Relaxed structures: LiNbO3

Hydrostatic pressure was applied to LiNbO3. The atoms and the lattice relaxed at each pressure.

LiNbO3 (R-3c), at 1.5 GPa, relaxed in PBEsol (Quantum ESPRESSO):
{"group": "R-3c", "cell": {"a": 5.167, "c": 13.608}, "sites": [["Li", "6a", 0, 0, 0.25], ["Nb", "6b", 0, 0, 0], ["O", "18e", 0, 0.3778, 0.75]]}

LiNbO3 (R-3c), at 4.5 GPa, relaxed in PBEsol (Quantum ESPRESSO):
{"group": "R-3c", "cell": {"a": 5.135, "c": 13.526}, "sites": [["Li", "6a", 0, 0, 0.25], ["Nb", "6b", 0, 0, 0], ["O", "18e", 0, 0.3747, 0.25]]}
